Computed properties of MgAl2SnO6 (R32)

MgAl2SnO6 was built from SrAl2ZrO6 (R32; itself made from LaAlO3 by substitution) by replacing Sr by Mg, then replacing Mg by Ba, then replacing Ba by Mg, then replacing Zr by Sn.

How was it computed?
Structure relaxed by PBE in the program VASP. Also run on that structure: the hybrid HSE06@PBE (GPAW). Relaxed separately: the machine-learned potential MACE-MPA-0+D3(BJ).

Computing times, on virtual CPUs of a shared server
Method | k-points | One run
PBE (VASP) | 6×6×6 | not given
r2SCAN (VASP) | 6×6×6 | not given
HSE06@PBE (GPAW) | 3×3×3 | 2.2 min on 2 CPUs
MACE-MPA-0+D3(BJ) | n/a | 1.1 s on 1 CPU
One run is the wall time to compute the 10-atom cell from scratch, at fixed geometry with those k-points, plus any analysis of its bands, orbitals and charges, which differs between methods.

A machine-learned potential finds that this structure, once disturbed, distorts and gains at least 65 meV per atom.

Where are the atoms?
data_MgAl2SnO6
_symmetry_space_group_name_H-M 'R32'
_symmetry_Int_Tables_number 155
_cell_length_a 5.143
_cell_length_b 5.143
_cell_length_c 12.9
_cell_angle_alpha 90
_cell_angle_beta 90
_cell_angle_gamma 120
loop_
_atom_site_label
_atom_site_fract_x
_atom_site_fract_y
_atom_site_fract_z
O1 0 0.3878 0
O2 0 0.612 0.5
Al1 0 0 0.2441
Mg1 0 0 0.5
Sn1 0 0 0

Mg has 3 O at 2.00 Å; Al has 6 O at 1.88 to 1.97 Å; Sn has 3 O at 1.99 Å.

What is known of its stability?
At 0 K, MACE-MPA-0+D3(BJ) finds it unstable, with imaginary vibration at the zone centre (down to 222i cm⁻¹).

What does the calculation predict?
Band gap (eV): PBE gives 1.52, HSE06@PBE gives 3.05
Formation energy (eV/atom): PBE gives −2.401, MACE-MPA-0+D3(BJ) gives −2.626
Volume per atom (Å³): PBE gives 9.85, MACE-MPA-0+D3(BJ) gives 9.65
Harmonic-mean electron mass (m_e): PBE gives 0.302
Harmonic-mean hole mass (m_e): PBE gives 0.63

In PBE the gap is direct; the valence edge is mainly O p; the conduction edge is mainly O p and Sn s.